Relaxed structures: Fe14CoNi

Biaxial strain was applied to Fe14CoNi in the (001) plane. Positive strain is tensile. Indices refer to the conventional cell of the ordered crystal (Cmmm). On the cubic axes of the simpler crystal in which Co and Ni aren't told apart, (001) is of the type {110}. The atoms and the rest of the lattice relaxed, so that the only stress is the imposed one.

Fe14CoNi (Cmmm), -0.5% biaxial strain in the (001) plane, spin-polarized, relaxed in PBE (VASP):
{"group": "Cmmm", "cell": {"a": 5.66, "b": 8.016, "c": 8.088}, "sites": [["Co", "2a", 0, 0, 0], ["Fe", "2b", 0, 0.5, 0], ["Fe", "2d", 0, 0, 0.5], ["Fe", "4e", 0.25, 0.25, 0], ["Fe", "4f", 0.25, 0.25, 0.5], ["Fe", "8n", 0, 0.2508, 0.2506], ["Fe", "8o", 0.2477, 0, 0.2485], ["Ni", "2c", 0, 0.5, 0.5]]}

Fe14CoNi (Cmmm), -1% biaxial strain in the (001) plane, spin-polarized, relaxed in PBE (VASP):
{"group": "Cmmm", "cell": {"a": 5.631, "b": 7.975, "c": 8.117}, "sites": [["Co", "2a", 0, 0, 0], ["Fe", "2b", 0, 0.5, 0], ["Fe", "2d", 0, 0, 0.5], ["Fe", "4e", 0.25, 0.25, 0], ["Fe", "4f", 0.25, 0.25, 0.5], ["Fe", "8n", 0, 0.2509, 0.2507], ["Fe", "8o", 0.2478, 0, 0.2485], ["Ni", "2c", 0, 0.5, 0.5]]}

Fe14CoNi (Cmmm), -1.5% biaxial strain in the (001) plane, spin-polarized, relaxed in PBE (VASP):
{"group": "Cmmm", "cell": {"a": 5.603, "b": 7.935, "c": 8.144}, "sites": [["Co", "2a", 0, 0, 0], ["Fe", "2b", 0, 0.5, 0], ["Fe", "2d", 0, 0, 0.5], ["Fe", "4e", 0.25, 0.25, 0], ["Fe", "4f", 0.25, 0.25, 0.5], ["Fe", "8n", 0, 0.2509, 0.2507], ["Fe", "8o", 0.2479, 0, 0.2485], ["Ni", "2c", 0, 0.5, 0.5]]}

Fe14CoNi (Cmmm), -1.5% biaxial strain in the (001) plane, other dimensions held, spin-polarized, relaxed in PBE (VASP):
{"group": "Cmmm", "cell": {"a": 5.603, "b": 7.935, "c": 8.06}, "sites": [["Co", "2a", 0, 0, 0], ["Fe", "2b", 0, 0.5, 0], ["Fe", "2d", 0, 0, 0.5], ["Fe", "4e", 0.25, 0.25, 0], ["Fe", "4f", 0.25, 0.25, 0.5], ["Fe", "8n", 0, 0.2509, 0.2507], ["Fe", "8o", 0.2479, 0, 0.2486], ["Ni", "2c", 0, 0.5, 0.5]]}
